Crystal record: SbTeSe4 (C2)

This crystal was built from SbTeSe4 (P2/m) by rearranging the Sb and Te atoms into a pattern of space group C2.

The geometry is from r2SCAN+D3(BJ) (VASP, 450 eV cutoff) under symmetry constraints. Single-point runs followed with the hybrid HSE06+D3(BJ) (VASP).

Computing times, on virtual CPUs of a shared Intel Xeon server
Method | k-points | One run
r2SCAN+D3(BJ) (VASP) | 5×5×3 | not given
r2SCAN+D3(BJ) (GPAW) | 5×5×3 | 21 min on 8 CPUs
HSE06+D3(BJ) (VASP) | 6×6×4 | not given
One run is the wall time to compute the 24-atom cell from scratch, at fixed geometry with those k-points, plus any analysis of its bands, orbitals and charges, which differs between methods. HSE06+D3(BJ) (VASP) takes its exact exchange from every second k-point along each axis.

HSE06+D3(BJ) tends to make a metal's bands too wide and its moments too large, so a GGA is often nearer to measurement. The density of states is a broadened average over interpolated bands, and can be 20% or more from the value at the Fermi level itself.

Method | Formation energy (eV/atom) | Volume per atom (Å³) | Density of states within 0.4 eV of E_F (states/eV per atom)
r2SCAN+D3(BJ) | −0.092 | 26.89 | 0.35
HSE06+D3(BJ) | n/a | n/a | 0.30

It has no band gap in r2SCAN+D3(BJ), and the states at the Fermi level are mainly Se p. It has none in HSE06+D3(BJ) either.

data_SbTeSe4
_symmetry_space_group_name_H-M 'C2'
_symmetry_Int_Tables_number 5
_cell_length_a 13.464
_cell_length_b 7.762
_cell_length_c 12.543
_cell_angle_alpha 90
_cell_angle_beta 100.09
_cell_angle_gamma 90
loop_
_atom_site_label
_atom_site_fract_x
_atom_site_fract_y
_atom_site_fract_z
Se1 0.3112 0.2478 0.3638
Se2 0.062 0.2452 0.865
Se3 0.1883 0.247 0.6358
Se4 0.4379 0.2467 0.1341
Se5 0.1889 0.9971 0.1341
Se6 0.0606 0.9985 0.3631
Se7 0.1893 0.4969 0.1345
Se8 0.0613 0.4972 0.3649
Sb1 0.2501 0.7468 0
Sb2 0 0.2469 0.5
Te1 0 0.7477 0.5
Sb3 0 0.9968 0
Te2 0.2503 0.4975 0.5008
Te3 0 0.4965 0